Relaxed structures: BaHgSnS4

One point defect at a time was put into BaHgSnS4: Hg vacancy; Sn-on-Hg antisite; Hg interstitial. The perfect cell has 28 atoms. Its lattice was held, and the atoms relaxed.

BaHgSnS4 (Ama2), relaxed in r2SCAN+D3(BJ)-ATM:
{"group": "Ama2", "cell": {"a": 10.858, "b": 10.863, "c": 6.67}, "sites": [["Ba", "4a", 0, 0, 0.0001], ["Hg", "4b", 0.25, 0.3263, 0.0503], ["S", "4b", 0.25, 0.0525, 0.7517], ["S", "4b", 0.25, 0.4034, 0.7081], ["S", "8c", 0.0797, 0.2345, 0.2845], ["Sn", "4b", 0.25, 0.2126, 0.5141]]}

A neutral Hg vacancy in BaHgSnS4 (Ama2), 28-atom cell, spin-polarized, relaxed in r2SCAN:
27
Lattice="0 0 6.6944 0 -10.9296 0 10.9507 0 0" pbc="T T T"
Ba 0.029 -0.011 0.035
Ba 5.447 -0.011 0.035
S 0.866 -7.965 1.282
S 4.609 -7.965 1.282
S 6.37 -2.905 1.459
S 10.056 -2.905 1.459
S 8.213 -10.361 1.686
S 8.213 -6.553 1.978
S 2.738 -4.279 1.954
S 2.738 -0.24 1.951
Hg 8.213 -1.897 3.026
Sn 8.213 -8.628 3.282
Ba 0.034 -5.473 3.331
Ba 5.441 -5.473 3.331
Sn 2.738 -2.209 3.263
S 6.361 -8.362 4.814
S 10.065 -8.362 4.814
S 0.893 -2.584 4.797
S 4.582 -2.584 4.797
S 2.738 -6.088 4.966
S 8.213 -4.891 5.018
S 2.738 -10.051 5.321
S 8.213 -1.069 5.318
Hg 2.738 -3.696 6.289
Hg 8.213 -7.34 6.363
Sn 2.738 -7.933 6.464
Sn 8.213 -3.145 6.606

A neutral Hg vacancy in BaHgSnS4 (Ama2), 28-atom cell, spin-polarized, relaxed in PBEsol (doubtful):
27
Lattice="0 0 6.5985 0 -10.7722 0 10.8172 0 0" pbc="T T T"
Ba 0 -0.007 0.06
Ba 5.408 -0.007 0.06
S 0.689 -7.829 1.202
S 4.72 -7.829 1.202
S 6.269 -2.868 1.453
S 9.957 -2.868 1.453
S 8.113 -10.221 1.618
S 2.704 -4.193 1.912
S 8.113 -6.398 1.952
S 2.704 -0.07 1.982
Hg 8.113 -1.845 2.961
Sn 8.113 -8.489 3.225
Sn 2.704 -2.12 3.218
Ba 0.058 -5.417 3.268
Ba 5.351 -5.417 3.268
S 0.857 -2.555 4.74
S 4.552 -2.555 4.74
S 6.259 -8.241 4.77
S 9.967 -8.241 4.77
S 2.704 -6.091 4.867
S 8.113 -4.83 4.872
S 8.113 -1.016 5.238
S 2.704 -10.016 5.362
Hg 2.704 -3.783 6.112
Hg 8.113 -7.194 6.255
Sn 2.704 -7.856 6.509
Sn 8.113 -3.111 6.498

A neutral Hg vacancy in BaHgSnS4 (Ama2), 28-atom cell, spin-polarized, relaxed in r2SCAN+D3(BJ)-ATM:
27
Lattice="0 0 6.6701 0 -10.8627 0 10.8576 0 0" pbc="T T T"
Ba 0.034 -0.013 0.041
Ba 5.395 -0.013 0.041
S 0.851 -7.917 1.285
S 4.578 -7.917 1.285
S 6.299 -2.896 1.452
S 9.987 -2.896 1.452
S 8.143 -10.303 1.667
S 8.143 -6.505 1.967
S 2.714 -4.248 1.951
S 2.714 -0.205 1.964
Hg 8.143 -1.898 3.018
Sn 8.143 -8.58 3.267
Ba 0.035 -5.442 3.322
Ba 5.394 -5.442 3.322
Sn 2.714 -2.182 3.26
S 6.29 -8.321 4.794
S 9.996 -8.321 4.794
S 0.867 -2.56 4.784
S 4.562 -2.56 4.784
S 2.714 -6.045 4.945
S 8.143 -4.865 4.991
S 2.714 -9.994 5.275
S 8.143 -1.051 5.296
Hg 8.143 -7.309 6.339
Hg 2.714 -3.669 6.268
Sn 2.714 -7.888 6.437
Sn 8.143 -3.126 6.58

A neutral Sn-on-Hg antisite in BaHgSnS4 (Ama2), 28-atom cell, relaxed in r2SCAN:
28
Lattice="0 0 6.6944 0 -10.9296 0 10.9507 0 0" pbc="T T T"
Ba 5.487 -0.006 0.028
Ba 10.939 -0.006 0.028
S 0.797 -7.939 1.252
S 4.679 -7.939 1.252
S 6.368 -2.902 1.444
S 10.058 -2.902 1.444
S 8.213 -10.373 1.647
S 8.213 -6.542 1.912
S 2.738 -0.414 1.872
S 2.738 -4.317 2.017
Sn 2.738 -8.844 3.039
Hg 8.213 -1.902 3.013
Sn 8.213 -8.614 3.21
Ba 5.493 -5.456 3.315
Ba 10.933 -5.456 3.315
Sn 2.738 -2.262 3.367
S 6.36 -8.38 4.739
S 10.066 -8.38 4.739
S 2.738 -6.121 4.928
S 0.877 -2.615 4.865
S 4.598 -2.615 4.865
S 8.213 -4.889 5.005
S 8.213 -1.073 5.3
S 2.738 -10.075 5.513
Hg 8.213 -7.367 6.31
Hg 2.738 -3.671 6.377
Sn 2.738 -7.881 6.523
Sn 8.213 -3.145 6.594

A neutral Sn-on-Hg antisite in BaHgSnS4 (Ama2), 28-atom cell, relaxed in PBEsol:
28
Lattice="0 0 6.5985 0 -10.7722 0 10.8172 0 0" pbc="T T T"
Ba 5.418 -0.017 0.037
Ba 10.808 -0.017 0.037
S 0.752 -7.833 1.247
S 4.656 -7.833 1.247
S 6.263 -2.85 1.446
S 9.962 -2.85 1.446
S 8.113 -10.218 1.576
S 2.704 -0.405 1.784
S 8.113 -6.398 1.897
S 2.704 -4.312 1.998
Sn 2.704 -8.703 3.011
Hg 8.113 -1.815 2.95
Sn 8.113 -8.483 3.176
Ba 5.43 -5.373 3.27
Ba 10.796 -5.373 3.27
Sn 2.704 -2.229 3.319
S 6.252 -8.249 4.705
S 9.974 -8.249 4.705
S 2.704 -6.061 4.791
S 0.84 -2.599 4.825
S 4.568 -2.599 4.825
S 8.113 -4.815 4.886
S 8.113 -1.002 5.233
S 2.704 -9.988 5.427
Hg 8.113 -7.203 6.205
Hg 2.704 -3.685 6.266
Sn 2.704 -7.787 6.433
Sn 8.113 -3.089 6.502

A neutral Sn-on-Hg antisite in BaHgSnS4 (Ama2), 28-atom cell, relaxed in r2SCAN+D3(BJ)-ATM:
28
Lattice="0 0 6.6701 0 -10.8627 0 10.8576 0 0" pbc="T T T"
Ba 5.438 -0.009 0.035
Ba 10.848 -0.009 0.035
S 0.77 -7.883 1.245
S 4.659 -7.883 1.245
S 6.297 -2.892 1.44
S 9.989 -2.892 1.44
S 8.143 -10.315 1.633
S 8.143 -6.492 1.902
S 2.714 -0.398 1.865
S 2.714 -4.297 2.011
Sn 2.714 -8.772 3.036
Hg 8.143 -1.901 3.005
Sn 8.143 -8.564 3.197
Ba 5.446 -5.424 3.308
Ba 10.84 -5.424 3.308
Sn 2.714 -2.242 3.356
S 6.288 -8.34 4.72
S 9.998 -8.34 4.72
S 0.852 -2.591 4.849
S 4.576 -2.591 4.849
S 2.714 -6.074 4.911
S 8.143 -4.864 4.981
S 8.143 -1.056 5.28
S 2.714 -10.019 5.479
Hg 8.143 -7.335 6.287
Hg 2.714 -3.645 6.354
Sn 2.714 -7.831 6.503
Sn 8.143 -3.128 6.571

A neutral Hg interstitial in BaHgSnS4 (Ama2), 28-atom cell, relaxed in r2SCAN (doubtful: the cells may differ in a second way, such as a distortion that only some of them made, so their differences needn't come from the stated change):
29
Lattice="0 0 6.6944 0 -10.9296 0 10.9507 0 0" pbc="T T T"
Ba 5.475 0 0.024
S 0.9 -7.966 1.339
S 10.05 -2.963 1.339
S 4.712 -8.031 1.373
S 6.238 -2.899 1.373
S 8.359 -10.333 1.663
S 2.592 -0.597 1.663
S 8.314 -6.489 1.969
S 2.636 -4.441 1.969
Hg 2.105 -9.032 3.136
Hg 8.845 -1.898 3.136
Sn 8.4 -8.587 3.25
Ba 5.475 -5.465 3.237
Sn 2.55 -2.343 3.25
Hg 5.475 0 3.298
Ba 0 -5.465 3.476
S 6.463 -8.353 4.739
S 4.487 -2.576 4.739
S 10.208 -8.347 4.761
S 0.742 -2.583 4.761
S 2.788 -6.062 5.006
S 8.163 -4.868 5.006
S 2.793 -9.865 5.274
S 8.158 -1.065 5.274
Hg 7.753 -7.269 6.47
Hg 3.197 -3.661 6.47
Sn 2.878 -7.791 6.606
Sn 8.073 -3.139 6.606
Ba 0 0 6.577

A neutral Hg interstitial in BaHgSnS4 (Ama2), 28-atom cell, relaxed in PBEsol:
29
Lattice="0 0 6.5985 0 -10.7722 0 10.8172 0 0" pbc="T T T"
Ba 5.409 0 0.028
S 0.802 -7.912 1.383
S 10.016 -2.86 1.383
S 4.512 -7.967 1.478
S 6.305 -2.805 1.478
S 8.203 -10.16 1.579
S 2.615 -0.612 1.579
S 8.133 -6.348 1.946
S 2.684 -4.424 1.946
Hg 2.476 -8.963 2.947
Hg 8.341 -1.809 2.947
Sn 8.165 -8.443 3.209
Sn 2.652 -2.33 3.209
Ba 0 -5.386 3.306
Ba 5.409 -5.386 3.272
Hg 5.409 0 3.292
S 10.022 -8.195 4.742
S 0.795 -2.577 4.742
S 6.337 -8.176 4.786
S 4.481 -2.596 4.786
S 2.701 -5.994 4.866
S 8.116 -4.779 4.866
S 2.718 -9.785 5.218
S 8.099 -0.988 5.218
Hg 8.182 -7.128 6.251
Hg 2.635 -3.644 6.251
Sn 2.718 -7.698 6.499
Sn 8.1 -3.075 6.499
Ba 0 0 6.534

A neutral Hg interstitial in BaHgSnS4 (Ama2), 28-atom cell, relaxed in r2SCAN+D3(BJ)-ATM (doubtful: the cells may differ in a second way, such as a distortion that only some of them made, so their differences needn't come from the stated change):
29
Lattice="0 0 6.6701 0 -10.8627 0 10.8576 0 0" pbc="T T T"
Ba 5.429 0 0.025
S 0.862 -7.912 1.328
S 9.995 -2.951 1.328
S 4.662 -7.991 1.391
S 6.196 -2.871 1.391
S 8.286 -10.268 1.649
S 2.572 -0.595 1.649
S 8.243 -6.436 1.96
S 2.615 -4.427 1.96
Hg 2.087 -8.973 3.115
Hg 8.77 -1.889 3.115
Sn 8.318 -8.531 3.24
Ba 5.429 -5.431 3.227
Sn 2.54 -2.332 3.24
Hg 5.429 0 3.283
Ba 0 -5.431 3.466
S 6.379 -8.301 4.723
S 4.478 -2.561 4.723
S 10.112 -8.289 4.764
S 0.745 -2.574 4.764
S 2.766 -6.028 4.979
S 8.092 -4.834 4.979
S 2.769 -9.818 5.248
S 8.089 -1.045 5.248
Hg 7.694 -7.224 6.442
Hg 3.164 -3.639 6.442
Sn 2.844 -7.748 6.582
Sn 8.013 -3.115 6.582
Ba 0 0 6.553
